Relaxed structures: GdFe2Si2

In GdFe2Si2, every Gd atom was replaced by Y, Zr or Ce. Each began in the structure of GdFe2Si2, and the atoms and the lattice relaxed within its symmetry.

GdFe2Si2 (I4/mmm), spin-polarized, relaxed in LDA+U (VASP):
{"group": "I4/mmm", "cell": {"a": 3.911, "c": 9.422}, "sites": [["Fe", "4d", 0, 0.5, 0.25], ["Gd", "2a", 0, 0, 0], ["Si", "4e", 0, 0, 0.3642]]}

GdFe2Si2 (I4/mmm), spin-polarized, relaxed in r2SCAN (VASP) (doubtful):
{"group": "I4/mmm", "cell": {"a": 3.904, "c": 9.893}, "sites": [["Fe", "4d", 0, 0.5, 0.25], ["Gd", "2a", 0, 0, 0], ["Si", "4e", 0, 0, 0.3691]]}

GdFe2Si2 (I4/mmm), spin-polarized, relaxed in HSE06 (our DFT code) (doubtful):
{"group": "I4/mmm", "cell": {"a": 4.006, "c": 9.457}, "sites": [["Fe", "4d", 0, 0.5, 0.25], ["Gd", "2a", 0, 0, 0], ["Si", "4e", 0, 0, 0.3571]]}

YFe2Si2 (I4/mmm), relaxed in LDA+U (VASP):
{"group": "I4/mmm", "cell": {"a": 3.894, "c": 9.365}, "sites": [["Fe", "4d", 0, 0.5, 0.25], ["Si", "4e", 0, 0, 0.3654], ["Y", "2a", 0, 0, 0]]}

ZrFe2Si2 (I4/mmm), relaxed in LDA+U (VASP):
{"group": "I4/mmm", "cell": {"a": 3.786, "c": 9.201}, "sites": [["Fe", "4d", 0, 0.5, 0.25], ["Si", "4e", 0, 0, 0.3716], ["Zr", "2a", 0, 0, 0]]}

CeFe2Si2 (I4/mmm), relaxed in PBEsol (our DFT code):
{"group": "I4/mmm", "cell": {"a": 3.965, "c": 9.404}, "sites": [["Ce", "2a", 0, 0, 0], ["Fe", "4d", 0, 0.5, 0.25], ["Si", "4e", 0, 0, 0.3642]]}

CeFe2Si2 (I4/mmm), relaxed in LDA+U (VASP):
{"group": "I4/mmm", "cell": {"a": 3.945, "c": 9.335}, "sites": [["Ce", "2a", 0, 0, 0], ["Fe", "4d", 0, 0.5, 0.25], ["Si", "4e", 0, 0, 0.3638]]}

CeFe2Si2 (I4/mmm), relaxed in r2SCAN (VASP):
{"group": "I4/mmm", "cell": {"a": 3.999, "c": 9.429}, "sites": [["Ce", "2a", 0, 0, 0], ["Fe", "4d", 0, 0.5, 0.25], ["Si", "4e", 0, 0, 0.3618]]}

CeFe2Si2 (I4/mmm), relaxed in HSE06 (our DFT code):
{"group": "I4/mmm", "cell": {"a": 3.99, "c": 9.213}, "sites": [["Ce", "2a", 0, 0, 0], ["Fe", "4d", 0, 0.5, 0.25], ["Si", "4e", 0, 0, 0.3598]]}

ZrFe2Si2 (I4/mmm), held on the lattice of GdFe2Si2, relaxed in PBEsol (our DFT code):
{"group": "I4/mmm", "cell": {"a": 3.928, "c": 9.485}, "sites": [["Fe", "4d", 0, 0.5, 0.25], ["Si", "4e", 0, 0, 0.3688], ["Zr", "2a", 0, 0, 0]]}

ZrFe2Si2 (I4/mmm), held on the lattice of GdFe2Si2, relaxed in LDA+U (VASP):
{"group": "I4/mmm", "cell": {"a": 3.911, "c": 9.422}, "sites": [["Fe", "4d", 0, 0.5, 0.25], ["Si", "4e", 0, 0, 0.3683], ["Zr", "2a", 0, 0, 0]]}
